Relaxed structures: LaRh2NiB

In LaRh2NiB, one Ni atom in 6 was replaced by Fe or Co. All runs used one cell of 30 atoms, in which the atoms and the lattice relaxed.

LaRh2NiB (P2/m), relaxed in r2SCAN:
{"group": "P2/m", "cell": {"a": 4.081, "b": 4.262, "c": 4.263, "beta": 90.06}, "sites": [["B", "1h", 0.5, 0.5, 0.5], ["La", "1a", 0, 0, 0], ["Ni", "1f", 0, 0.5, 0.5], ["Rh", "1e", 0.5, 0.5, 0], ["Rh", "1g", 0.5, 0, 0.5]]}

LaRh2NiB (P2/m), relaxed in PBEsol:
{"group": "P2/m", "cell": {"a": 4.055, "b": 4.225, "c": 4.225, "beta": 90.03}, "sites": [["B", "1h", 0.5, 0.5, 0.5], ["La", "1a", 0, 0, 0], ["Ni", "1f", 0, 0.5, 0.5], ["Rh", "1e", 0.5, 0.5, 0], ["Rh", "1g", 0.5, 0, 0.5]]}

Fe substituting for Ni in LaRh2NiB (P2/m), 1 in 6, spin-polarized, relaxed in r2SCAN:
{"group": "C2/m", "cell": {"a": 11.826, "b": 8.527, "c": 9.229, "beta": 106.36}, "sites": [["B", "4i", 0.0832, 0, 0.3334], ["B", "4i", 0.0837, 0.5, 0.3329], ["B", "4i", 0.2499, 0.5, 0.9997], ["Fe", "2d", 0, 0.5, 0.5], ["La", "4g", 0, 0.2503, 0], ["La", "8j", 0.1678, 0.2477, 0.6678], ["Ni", "2c", 0, 0, 0.5], ["Ni", "4i", 0.1659, 0.5, 0.1654], ["Ni", "4i", 0.1668, 0, 0.1665], ["Rh", "4e", 0.25, 0.25, 0], ["Rh", "4i", 0.0828, 0, 0.8355], ["Rh", "4i", 0.0838, 0.5, 0.8338], ["Rh", "4i", 0.2495, 0.5, 0.5024], ["Rh", "8j", 0.0826, 0.2493, 0.3337]]}

Fe substituting for Ni in LaRh2NiB (P2/m), 1 in 6, spin-polarized, relaxed in PBEsol:
{"group": "C2/m", "cell": {"a": 11.721, "b": 8.45, "c": 9.139, "beta": 106.31}, "sites": [["B", "4i", 0.0823, 0.5, 0.3356], ["B", "4i", 0.0835, 0, 0.333], ["B", "4i", 0.2493, 0.5, 0.0011], ["Fe", "2d", 0, 0.5, 0.5], ["La", "4g", 0, 0.2502, 0], ["La", "8j", 0.1667, 0.2495, 0.6666], ["Ni", "2c", 0, 0, 0.5], ["Ni", "4i", 0.1658, 0.5, 0.1676], ["Ni", "4i", 0.1672, 0, 0.166], ["Rh", "4e", 0.25, 0.25, 0], ["Rh", "4i", 0.0832, 0, 0.8351], ["Rh", "4i", 0.084, 0.5, 0.8339], ["Rh", "4i", 0.2496, 0.5, 0.5019], ["Rh", "8j", 0.0827, 0.2492, 0.3337]]}

Co substituting for Ni in LaRh2NiB (P2/m), 1 in 6, relaxed in r2SCAN:
{"group": "C2/m", "cell": {"a": 11.802, "b": 8.517, "c": 9.189, "beta": 106.18}, "sites": [["B", "4i", 0.082, 0.5, 0.3363], ["B", "4i", 0.0837, 0, 0.3329], ["B", "4i", 0.2491, 0.5, 0.0016], ["Co", "2d", 0, 0.5, 0.5], ["La", "4g", 0, 0.2499, 0], ["La", "8j", 0.1651, 0.2521, 0.6652], ["Ni", "2c", 0, 0, 0.5], ["Ni", "4i", 0.1667, 0.5, 0.169], ["Ni", "4i", 0.167, 0, 0.1657], ["Rh", "4e", 0.25, 0.25, 0], ["Rh", "4i", 0.0836, 0.5, 0.8348], ["Rh", "4i", 0.0837, 0, 0.834], ["Rh", "4i", 0.2495, 0, 0.5003], ["Rh", "8j", 0.0835, 0.2492, 0.3326]]}

Co substituting for Ni in LaRh2NiB (P2/m), 1 in 6, relaxed in PBEsol:
{"group": "C2/m", "cell": {"a": 11.711, "b": 8.442, "c": 9.13, "beta": 106.3}, "sites": [["B", "4i", 0.0822, 0.5, 0.336], ["B", "4i", 0.0836, 0, 0.333], ["B", "4i", 0.2493, 0.5, 0.0014], ["Co", "2d", 0, 0.5, 0.5], ["La", "4g", 0, 0.2498, 0], ["La", "8j", 0.165, 0.2523, 0.6651], ["Ni", "2c", 0, 0, 0.5], ["Ni", "4i", 0.1669, 0.5, 0.1689], ["Ni", "4i", 0.1671, 0, 0.1657], ["Rh", "4e", 0.25, 0.25, 0], ["Rh", "4i", 0.0835, 0.5, 0.8347], ["Rh", "4i", 0.0836, 0, 0.8337], ["Rh", "4i", 0.2494, 0, 0.5004], ["Rh", "8j", 0.0836, 0.2493, 0.3326]]}
